Relaxed structures: InGa4AlP6

One point defect at a time was put into InGa4AlP6: Ga vacancy (site 2 of 4); Al-on-P antisite (site 2 of 6). The perfect cell has 36 atoms. Its lattice was held, and the atoms relaxed.

A neutral Ga vacancy (site 2 of 4) in InGa4AlP6 (P3m1), 36-atom cell, spin-polarized, relaxed in r2SCAN (VASP):
{"group": "P31m", "cell": {"a": 6.747, "c": 19.324}, "sites": [["Al", "3c", 0, 0.3368, 0.8303], ["Ga", "1a", 0, 0, 0.9954], ["Ga", "2b", "1/3", "2/3", 0.6675], ["Ga", "2b", "1/3", "2/3", 0.9951], ["Ga", "3c", 0, 0.332, 0.5111], ["Ga", "3c", 0, 0.3335, 0.1591], ["In", "1a", 0, 0, 0.3359], ["In", "2b", "1/3", "2/3", 0.3371], ["P", "1a", 0, 0, 0.1187], ["P", "1a", 0, 0, 0.4669], ["P", "1a", 0, 0, 0.7966], ["P", "2b", "1/3", "2/3", 0.1185], ["P", "2b", "1/3", "2/3", 0.4686], ["P", "2b", "1/3", "2/3", 0.7909], ["P", "3c", 0, 0.3193, 0.632], ["P", "3c", 0, 0.333, 0.9545], ["P", "3c", 0, 0.3342, 0.2814]]}

A neutral Ga vacancy (site 2 of 4) in InGa4AlP6 (P3m1), 36-atom cell, spin-polarized, relaxed in PBEsol (VASP) (doubtful):
{"group": "P31m", "cell": {"a": 6.73, "c": 19.264}, "sites": [["Al", "3c", 0, 0.3247, 0.1719], ["Ga", "1a", 0, 0, 0.0042], ["Ga", "2b", "1/3", "2/3", 0.0065], ["Ga", "2b", "1/3", "2/3", 0.3313], ["Ga", "3c", 0, 0.3302, 0.4874], ["Ga", "3c", 0, 0.3345, 0.8408], ["In", "1a", 0, 0, 0.6642], ["In", "2b", "1/3", "2/3", 0.6613], ["P", "1a", 0, 0, 0.2183], ["P", "1a", 0, 0, 0.5328], ["P", "1a", 0, 0, 0.8803], ["P", "2b", "1/3", "2/3", 0.208], ["P", "2b", "1/3", "2/3", 0.5293], ["P", "2b", "1/3", "2/3", 0.882], ["P", "3c", 0, 0.3114, 0.3655], ["P", "3c", 0, 0.331, 0.0462], ["P", "3c", 0, 0.3356, 0.7179]]}

A neutral Al-on-P antisite (site 2 of 6) in InGa4AlP6 (P3m1), 36-atom cell, spin-polarized, relaxed in r2SCAN (VASP):
{"group": "P31m", "cell": {"a": 6.747, "c": 19.324}, "sites": [["Al", "1a", 0, 0, 0.2713], ["Al", "1a", 0, 0, 0.8338], ["Al", "2b", "1/3", "2/3", 0.8314], ["Ga", "1a", 0, 0, 0.1491], ["Ga", "1a", 0, 0, 0.5087], ["Ga", "2b", "1/3", "2/3", 0.1579], ["Ga", "2b", "1/3", "2/3", 0.5112], ["Ga", "3c", 0, 0.6625, 0.9939], ["Ga", "3c", 0, 0.6679, 0.6715], ["In", "3c", 0, 0.6713, 0.3407], ["P", "1a", 0, 0, 0.6307], ["P", "1a", 0, 0, 0.956], ["P", "2b", "1/3", "2/3", 0.2823], ["P", "2b", "1/3", "2/3", 0.6326], ["P", "2b", "1/3", "2/3", 0.953], ["P", "3c", 0, 0.6622, 0.1155], ["P", "3c", 0, 0.6635, 0.471], ["P", "3c", 0, 0.668, 0.7932]]}

A neutral Al-on-P antisite (site 2 of 6) in InGa4AlP6 (P3m1), 36-atom cell, spin-polarized, relaxed in PBEsol (VASP):
{"group": "P31m", "cell": {"a": 6.73, "c": 19.264}, "sites": [["Al", "1a", 0, 0, 0.1659], ["Al", "1a", 0, 0, 0.7296], ["Al", "2b", "1/3", "2/3", 0.1688], ["Ga", "1a", 0, 0, 0.4913], ["Ga", "1a", 0, 0, 0.8522], ["Ga", "2b", "1/3", "2/3", 0.4888], ["Ga", "2b", "1/3", "2/3", 0.8418], ["Ga", "3c", 0, 0.6619, 0.0062], ["Ga", "3c", 0, 0.6682, 0.3286], ["In", "3c", 0, 0.6715, 0.659], ["P", "1a", 0, 0, 0.0432], ["P", "1a", 0, 0, 0.3693], ["P", "2b", "1/3", "2/3", 0.0469], ["P", "2b", "1/3", "2/3", 0.3672], ["P", "2b", "1/3", "2/3", 0.7176], ["P", "3c", 0, 0.6617, 0.8844], ["P", "3c", 0, 0.6635, 0.5288], ["P", "3c", 0, 0.6684, 0.207]]}
